Relaxed structures: TaPd3

A uniaxial stress strained TaPd3 along [100]. Positive strain is tensile. The atoms and the rest of the lattice relaxed, so that the only stress is the imposed one.

TaPd3 (I4/mmm), +1.2% uniaxial strain along [100], relaxed in r2SCAN (our DFT code):
{"group": "Immm", "cell": {"a": 3.87, "b": 3.942, "c": 7.984}, "sites": [["Pd", "2c", 0, 0, 0.5], ["Pd", "4j", 0, 0.5, 0.2509], ["Ta", "2a", 0, 0, 0]]}

TaPd3 (I4/mmm), +1.2% uniaxial strain along [100], relaxed in PBEsol (our DFT code):
{"group": "Immm", "cell": {"a": 3.852, "b": 3.922, "c": 7.932}, "sites": [["Pd", "2c", 0, 0, 0.5], ["Pd", "4j", 0, 0.5, 0.2507], ["Ta", "2a", 0, 0, 0]]}

TaPd3 (I4/mmm), +1.2% uniaxial strain along [100], relaxed in r2SCAN+SOC (our DFT code):
{"group": "Immm", "cell": {"a": 3.87, "b": 3.942, "c": 7.98}, "sites": [["Pd", "2c", 0, 0, 0.5], ["Pd", "4j", 0, 0.5, 0.2509], ["Ta", "2a", 0, 0, 0]]}

TaPd3 (I4/mmm), +1.2% uniaxial strain along [100], relaxed in HSE06 (our DFT code):
{"group": "Immm", "cell": {"a": 3.861, "b": 3.932, "c": 7.98}, "sites": [["Pd", "2c", 0, 0, 0.5], ["Pd", "4j", 0, 0.5, 0.2509], ["Ta", "2a", 0, 0, 0]]}

TaPd3 (I4/mmm), +2.4% uniaxial strain along [100], relaxed in r2SCAN+SOC (our DFT code):
{"group": "Immm", "cell": {"a": 3.845, "b": 3.989, "c": 7.964}, "sites": [["Pd", "2c", 0, 0, 0.5], ["Pd", "4j", 0, 0.5, 0.2517], ["Ta", "2a", 0, 0, 0]]}

TaPd3 (I4/mmm), +2.4% uniaxial strain along [100], relaxed in HSE06 (our DFT code):
{"group": "Immm", "cell": {"a": 3.837, "b": 3.979, "c": 7.963}, "sites": [["Pd", "2c", 0, 0, 0.5], ["Pd", "4j", 0, 0.5, 0.2518], ["Ta", "2a", 0, 0, 0]]}

TaPd3 (I4/mmm), +3.6% uniaxial strain along [100], relaxed in r2SCAN (our DFT code):
{"group": "Immm", "cell": {"a": 3.818, "b": 4.035, "c": 7.957}, "sites": [["Pd", "2c", 0, 0, 0.5], ["Pd", "4j", 0, 0.5, 0.2526], ["Ta", "2a", 0, 0, 0]]}

TaPd3 (I4/mmm), +3.6% uniaxial strain along [100], relaxed in PBEsol (our DFT code):
{"group": "Immm", "cell": {"a": 3.804, "b": 4.015, "c": 7.899}, "sites": [["Pd", "2c", 0, 0, 0.5], ["Pd", "4j", 0, 0.5, 0.2521], ["Ta", "2a", 0, 0, 0]]}

TaPd3 (I4/mmm), +3.6% uniaxial strain along [100], relaxed in r2SCAN+SOC (our DFT code):
{"group": "Immm", "cell": {"a": 3.819, "b": 4.036, "c": 7.952}, "sites": [["Pd", "2c", 0, 0, 0.5], ["Pd", "4j", 0, 0.5, 0.2526], ["Ta", "2a", 0, 0, 0]]}

TaPd3 (I4/mmm), +3.6% uniaxial strain along [100], relaxed in HSE06 (our DFT code):
{"group": "Immm", "cell": {"a": 3.814, "b": 4.025, "c": 7.947}, "sites": [["Pd", "2c", 0, 0, 0.5], ["Pd", "4j", 0, 0.5, 0.2527], ["Ta", "2a", 0, 0, 0]]}

TaPd3 (I4/mmm), +3.6% uniaxial strain along [100], relaxed in LDA (SIESTA):
{"group": "Immm", "cell": {"a": 3.767, "b": 3.976, "c": 7.818}, "sites": [["Pd", "2c", 0, 0, 0.5], ["Pd", "4j", 0, 0.5, 0.2518], ["Ta", "2a", 0, 0, 0]]}

TaPd3 (I4/mmm), +3.6% uniaxial strain along [100], other dimensions held, relaxed in r2SCAN (our DFT code):
{"group": "Immm", "cell": {"a": 3.895, "b": 4.035, "c": 8.004}, "sites": [["Pd", "2c", 0, 0, 0.5], ["Pd", "4j", 0, 0.5, 0.2519], ["Ta", "2a", 0, 0, 0]]}

TaPd3 (I4/mmm), +3.6% uniaxial strain along [100], other dimensions held, relaxed in PBEsol (our DFT code):
{"group": "Immm", "cell": {"a": 3.875, "b": 4.015, "c": 7.954}, "sites": [["Pd", "2c", 0, 0, 0.5], ["Pd", "4j", 0, 0.5, 0.2516], ["Ta", "2a", 0, 0, 0]]}

TaPd3 (I4/mmm), +3.6% uniaxial strain along [100], other dimensions held, relaxed in r2SCAN+SOC (our DFT code):
{"group": "Immm", "cell": {"a": 3.896, "b": 4.036, "c": 8.0}, "sites": [["Pd", "2c", 0, 0, 0.5], ["Pd", "4j", 0, 0.5, 0.2519], ["Ta", "2a", 0, 0, 0]]}

TaPd3 (I4/mmm), +3.6% uniaxial strain along [100], other dimensions held, relaxed in HSE06 (our DFT code):
{"group": "Immm", "cell": {"a": 3.885, "b": 4.025, "c": 8.002}, "sites": [["Pd", "2c", 0, 0, 0.5], ["Pd", "4j", 0, 0.5, 0.2521], ["Ta", "2a", 0, 0, 0]]}
